Crystal record: MnCo4Ga3 (Pmmm)

The starting structure is a calculated one from the Alexandria database (agm005947124).

GPAW relaxed the cell in PBEsol, with GPAW's PBE PAW data sets, plane waves to 650 eV, Gaussian smearing of 0.1 eV. A copy was also relaxed with the machine-learned potential PET-OMat-S.

Computing times, on virtual CPUs of a shared Intel Xeon server
Method | k-points | One run
PBEsol (GPAW) | 14×10×5 | 6.8 min on 8 CPUs
r2SCAN (VASP) | 14×10×5 | not given
PET-OMat-S | n/a | under 1 s on 1 CPU
PBEsol+DMFT (w2dynamics) | 12×8×4 | not given
One run is the wall time to compute the 8-atom cell from scratch, at fixed geometry with those k-points, plus any analysis of its bands, orbitals and charges, which differs between methods. DMFT's k-points and times are for primitive cells, which can have fewer atoms, and one run covers its bands and all the iterations of its loop.

The formation energy's elemental references include antiferromagnetic fcc Mn. The density of states is a broadened average over interpolated bands, and can be 20% or more from the value at the Fermi level itself. The spins were started parallel, and another order may lie lower.

The crystal is orthorhombic (Pmmm). Its primitive cell in fractional coordinates:
a, b, c = 2.881, 4.001, 8.002 Å; α, β, γ = 90°, 90°, 90°
Mn 0 0 0
Co 0.5 0.5 0
Co 0.5 0.5 0.5
Co 0.5 0 0.2497
Co 0.5 0 0.7503
Ga 0 0 0.5
Ga 0 0.5 0.2436
Ga 0 0.5 0.7564

Property | PBEsol | PET-OMat-S
Formation energy (eV/atom) | −0.250 | −0.238
Spin moment per atom (μB) | 0.55 | n/a
Volume per atom (Å³) | 11.53 | 11.90
Bulk modulus (GPa) | n/a | 169
Density of states at E_F (states/eV per atom) | 0.55 | n/a

It has no band gap in PBEsol, and the states at the Fermi level are mainly Co d. Dynamical mean-field theory (PBEsol+DMFT in w2dynamics; U = 7.3 eV and J = 0.88 eV on Co d; U = 6 eV and J = 0.76 eV on Mn d) describes the paramagnet at 600 K. Such results depend on U and J. The paramagnet is a metal whose carriers scatter off the localised d electrons of Mn, so no mass enhancement is given. It has unscreened d moments of up to 3.4 μB.

At 0 K, PET-OMat-S finds no imaginary vibration in a supercell of 64 atoms.